Relaxed structures: V3Al

In V3Al, one Al atom in 8 was replaced by In or Sn. All runs used one cell of 32 atoms, in which the atoms and the lattice relaxed.

V3Al (Pm-3n), relaxed in HSE12s:
{"group": "Pm-3n", "cell": {"a": 4.75}, "sites": [["Al", "2a", 0, 0, 0], ["V", "6d", 0, 0.25, 0.5]]}

In substituting for Al in V3Al (Pm-3n), 1 in 8, relaxed in r2SCAN:
{"group": "Im-3", "cell": {"a": 9.609}, "sites": [["Al", "6b", 0, 0, 0.5], ["Al", "8c", 0.25, 0.25, 0.25], ["In", "2a", 0, 0, 0], ["V", "24g", 0, 0.1257, 0.2611], ["V", "24g", 0, 0.374, 0.2485]]}

In substituting for Al in V3Al (Pm-3n), 1 in 8, relaxed in PBEsol:
{"group": "Im-3", "cell": {"a": 9.545}, "sites": [["Al", "6b", 0, 0, 0.5], ["Al", "8c", 0.25, 0.25, 0.25], ["In", "2a", 0, 0, 0], ["V", "24g", 0, 0.1265, 0.2599], ["V", "24g", 0, 0.3728, 0.249]]}

In substituting for Al in V3Al (Pm-3n), 1 in 8, relaxed in HSE06:
{"group": "Im-3", "cell": {"a": 9.57}, "sites": [["Al", "6b", 0, 0, 0.5], ["Al", "8c", 0.25, 0.25, 0.25], ["In", "2a", 0, 0, 0], ["V", "24g", 0, 0.1244, 0.2649], ["V", "24g", 0, 0.3737, 0.2463]]}

In substituting for Al in V3Al (Pm-3n), 1 in 8, relaxed in HSE12s:
{"group": "Im-3", "cell": {"a": 9.554}, "sites": [["Al", "6b", 0, 0, 0.5], ["Al", "8c", 0.25, 0.25, 0.25], ["In", "2a", 0, 0, 0], ["V", "24g", 0, 0.1241, 0.2649], ["V", "24g", 0, 0.3735, 0.2461]]}

Sn substituting for Al in V3Al (Pm-3n), 1 in 8, relaxed in r2SCAN:
{"group": "Im-3", "cell": {"a": 9.608}, "sites": [["Al", "6b", 0, 0, 0.5], ["Al", "8c", 0.25, 0.25, 0.25], ["Sn", "2a", 0, 0, 0], ["V", "24g", 0, 0.1268, 0.2601], ["V", "24g", 0, 0.3752, 0.249]]}

Sn substituting for Al in V3Al (Pm-3n), 1 in 8, relaxed in PBEsol:
{"group": "Im-3", "cell": {"a": 9.544}, "sites": [["Al", "6b", 0, 0, 0.5], ["Al", "8c", 0.25, 0.25, 0.25], ["Sn", "2a", 0, 0, 0], ["V", "24g", 0, 0.1276, 0.2587], ["V", "24g", 0, 0.3741, 0.2494]]}

Sn substituting for Al in V3Al (Pm-3n), 1 in 8, relaxed in HSE06:
{"group": "Im-3", "cell": {"a": 9.568}, "sites": [["Al", "6b", 0, 0, 0.5], ["Al", "8c", 0.25, 0.25, 0.25], ["Sn", "2a", 0, 0, 0], ["V", "24g", 0, 0.1259, 0.2641], ["V", "24g", 0, 0.3752, 0.247]]}

Sn substituting for Al in V3Al (Pm-3n), 1 in 8, relaxed in HSE12s:
{"group": "Im-3", "cell": {"a": 9.552}, "sites": [["Al", "6b", 0, 0, 0.5], ["Al", "8c", 0.25, 0.25, 0.25], ["Sn", "2a", 0, 0, 0], ["V", "24g", 0, 0.1254, 0.264], ["V", "24g", 0, 0.3747, 0.247]]}
